Relaxed structures: Bi3SbS3Te3

Films of Bi3SbS3Te3 with (010) faces were cut to different thicknesses. Each has the bulk's composition, and bare surfaces. Indices refer to the conventional cell of the ordered crystal (Cm). The in-plane lattice was held at the bulk's, and all atoms relaxed.

The (010) surface of Bi3SbS3Te3 (Cm), 4.2 Å film, relaxed in PBEsol (VASP) (doubtful):
20
Lattice="7.1831 -0.0035 0 -2.4704 19.8052 0 0 0 15.0857" pbc="T T F"
Te 5.703 3.622 4.912
Te 1.197 19.676 4.91
Bi 0.758 1.752 5.083
Sb 4.074 17.729 5.614
S -1.122 16.298 6.05
S 2.076 3.44 6.365
Bi 4.235 2.074 6.746
S 2.585 16.411 6.999
Bi 0.464 17.928 7.131
Te 0.003 0.08 7.374
Te -1.233 9.983 7.711
Bi 1.699 8.026 7.955
S 3.82 6.508 8.087
Bi 3 11.977 8.339
S 0.841 13.342 8.721
S 0.113 6.395 9.036
Sb 5.31 7.826 9.472
Bi -0.477 11.654 10.003
Te 2.432 9.774 10.176
Te 4.468 13.525 10.174

The (010) surface of Bi3SbS3Te3 (Cm), 6.3 Å film, relaxed in PBEsol (VASP):
30
Lattice="7.1831 -0.0035 0 -2.4704 19.8052 0 0 0 17.1714" pbc="T T F"
Te -0.002 3.005 5.75
Bi 2.71 3.805 6.082
Bi -0.2 6.178 6.113
S 2.235 6.629 6.065
Te 4.065 0.999 6.393
Te 5.39 8.885 6.442
Bi 2.524 11.054 6.557
S 0.419 12.383 6.592
S -0.644 17.307 6.656
Sb 4.554 18.611 6.676
Te 0.752 0.79 8.586
Bi 5.35 2.537 8.586
S 3.149 4.326 8.586
S 6.372 5.592 8.586
Sb 4.222 7.402 8.586
Te 1.697 9.059 8.586
Bi -0.754 11.075 8.586
Te 3.896 12.747 8.586
S 3.311 17.431 8.586
Bi 0.709 18.645 8.586
S -0.644 17.307 10.515
Sb 4.554 18.611 10.495
Bi 2.524 11.054 10.614
S 0.419 12.383 10.579
Te 5.39 8.885 10.729
Te 4.065 0.999 10.779
Bi 2.71 3.805 11.089
Bi -0.2 6.178 11.059
S 2.235 6.629 11.106
Te -0.002 3.005 11.422
